V2W2O11 (R-3m)

V2W2O11 was derived from Ta2W2O11 (R-3m) by replacing Ta by V.

Method
HSE06+D3: hybrid DFT (VASP), gave the structure
r2SCAN+D3(BJ): meta-GGA DFT (our DFT code), relaxed for itself
MACE-MPA-0+D3(BJ): machine-learned potential, relaxed for itself

Computing times, on virtual CPUs of a shared AMD EPYC server
Method | k-points | One run
HSE06+D3 (VASP) | 3×3×3 | not given
r2SCAN+D3(BJ) (our DFT code) | 5×5×5 | 35 s on 1 CPU
TASK (VASP) | 5×5×5 | not given
DD-r2SCANH (VASP) | 3×3×3 | not given
MACE-MPA-0+D3(BJ) | n/a | under 1 s on 1 CPU
One run is the wall time to compute the 15-atom cell from scratch, at fixed geometry with those k-points, plus any analysis of its bands, orbitals and charges, which differs between methods. One run of DD-r2SCANH (VASP) leaves out the run for its permittivity. Semilocal runs correct the energies, forces and stresses of HSE06+D3 (VASP) for a coarse k-mesh, and a single run's time leaves them out.

A machine-learned potential finds that this structure, once disturbed, distorts and gains at least 67 meV per atom. Spin-orbit coupling is left out of the properties listed below, though the crystal holds W. HSE06+D3 (VASP): In tests on layered crystals, this functional mostly had a layer's own lattice within 1%, but put the layers 2 to 3% too far apart. The HSE06+D3 k-mesh is coarse, which can put its gap about 0.05 eV off.

Structure
The crystal is trigonal (R-3m). Its primitive cell in extended XYZ format, in Å:
15
Lattice="-5.3841 0 0 2.692 -4.6627 0 2.692 1.5542 8.348" pbc="T T T"
O 0 0 8.022
O 0 -3.108 0.326
O 0 -1.554 4.174
O 1.346 0.777 4.174
O -1.346 0.777 4.174
O 1.256 -0.725 2.059
O -1.256 -2.383 6.289
O 2.692 -3.212 2.059
O -2.692 0.104 6.289
O -1.256 -0.725 2.059
O 1.256 -2.383 6.289
V 0 0 3.293
V 0 -3.108 5.055
W -2.692 -1.554 1.404
W 2.692 -1.554 6.944

Stability
At 0 K, rVV10 in our DFT code finds it unstable, with imaginary vibration at the zone centre (down to 462i cm⁻¹).

Properties
Band gap (eV): HSE06+D3 gives 1.79, r2SCAN+D3(BJ) gives 0.96
Formation energy (eV/atom): r2SCAN+D3(BJ) gives −2.227
Volume per atom (Å³): HSE06+D3 gives 13.97, r2SCAN+D3(BJ) gives 13.81, MACE-MPA-0+D3(BJ) gives 14.74
Harmonic-mean electron mass (m_e): r2SCAN+D3(BJ) gives 0.690

In HSE06+D3 the gap is nearly direct; the conduction edge is mainly V d.